Relaxed structures: HfPd5Zn

One point defect at a time was put into HfPd5Zn: Pd vacancy (12-fold site); Zn-on-Hf antisite. The perfect cell has 28 atoms. Its lattice was held, and the atoms relaxed.

HfPd5Zn (P4/mmm), relaxed in PBEsol:
{"group": "P4/mmm", "cell": {"a": 4.002, "c": 6.875}, "sites": [["Hf", "1a", 0, 0, 0], ["Pd", "1c", 0.5, 0.5, 0], ["Pd", "4i", 0, 0.5, 0.2785], ["Zn", "1d", 0.5, 0.5, 0.5]]}

HfPd5Zn (P4/mmm), relaxed in r2SCAN+D3(BJ)-ATM:
{"group": "P4/mmm", "cell": {"a": 4.025, "c": 6.871}, "sites": [["Hf", "1a", 0, 0, 0], ["Pd", "1c", 0.5, 0.5, 0], ["Pd", "4i", 0, 0.5, 0.2789], ["Zn", "1d", 0.5, 0.5, 0.5]]}

A neutral Pd vacancy (12-fold site) in HfPd5Zn (P4/mmm), 28-atom cell, relaxed in r2SCAN:
{"group": "I4/mmm", "cell": {"a": 8.071, "c": 13.79}, "sites": [["Hf", "8h", 0.2498, 0.2498, 0], ["Pd", "2a", 0, 0, 0], ["Pd", "4c", 0, 0.5, 0], ["Pd", "16n", 0, 0.2463, 0.3643], ["Pd", "16n", 0, 0.2506, 0.1392], ["Zn", "4d", 0, 0.5, 0.25], ["Zn", "4e", 0, 0, 0.2502]]}

A neutral Pd vacancy (12-fold site) in HfPd5Zn (P4/mmm), 28-atom cell, relaxed in PBEsol:
{"group": "I4/mmm", "cell": {"a": 8.004, "c": 13.751}, "sites": [["Hf", "8h", 0.2495, 0.2495, 0.5], ["Pd", "2a", 0, 0, 0], ["Pd", "4c", 0, 0.5, 0], ["Pd", "16n", 0, 0.2467, 0.3637], ["Pd", "16n", 0, 0.2505, 0.139], ["Zn", "4d", 0, 0.5, 0.25], ["Zn", "4e", 0, 0, 0.25]]}

A neutral Pd vacancy (12-fold site) in HfPd5Zn (P4/mmm), 28-atom cell, relaxed in r2SCAN+D3(BJ)-ATM:
{"group": "I4/mmm", "cell": {"a": 8.049, "c": 13.741}, "sites": [["Hf", "8h", 0.25, 0.25, 0.5], ["Pd", "2a", 0, 0, 0], ["Pd", "4c", 0, 0.5, 0], ["Pd", "16n", 0, 0.2463, 0.364], ["Pd", "16n", 0, 0.2506, 0.1395], ["Zn", "4d", 0, 0.5, 0.25], ["Zn", "4e", 0, 0, 0.2501]]}

A neutral Zn-on-Hf antisite in HfPd5Zn (P4/mmm), 28-atom cell, relaxed in r2SCAN:
{"group": "I4/mmm", "cell": {"a": 8.071, "c": 13.79}, "sites": [["Hf", "2b", 0, 0, 0.5], ["Hf", "4c", 0, 0.5, 0], ["Pd", "8h", 0.2457, 0.2457, 0.5], ["Pd", "16n", 0, 0.245, 0.1345], ["Pd", "16n", 0, 0.2518, 0.3591], ["Zn", "2a", 0, 0, 0], ["Zn", "8f", 0.25, 0.25, 0.25]]}

A neutral Zn-on-Hf antisite in HfPd5Zn (P4/mmm), 28-atom cell, relaxed in PBEsol:
{"group": "I4/mmm", "cell": {"a": 8.004, "c": 13.751}, "sites": [["Hf", "2b", 0, 0, 0.5], ["Hf", "4c", 0, 0.5, 0], ["Pd", "8h", 0.2467, 0.2467, 0.5], ["Pd", "16n", 0, 0.2445, 0.1352], ["Pd", "16n", 0, 0.2518, 0.3594], ["Zn", "2a", 0, 0, 0], ["Zn", "8f", 0.25, 0.25, 0.25]]}

A neutral Zn-on-Hf antisite in HfPd5Zn (P4/mmm), 28-atom cell, relaxed in r2SCAN+D3(BJ)-ATM:
{"group": "I4/mmm", "cell": {"a": 8.049, "c": 13.741}, "sites": [["Hf", "2b", 0, 0, 0.5], ["Hf", "4c", 0, 0.5, 0], ["Pd", "8h", 0.2459, 0.2459, 0.5], ["Pd", "16n", 0, 0.2449, 0.1349], ["Pd", "16n", 0, 0.2518, 0.3588], ["Zn", "2a", 0, 0, 0], ["Zn", "8f", 0.25, 0.25, 0.25]]}
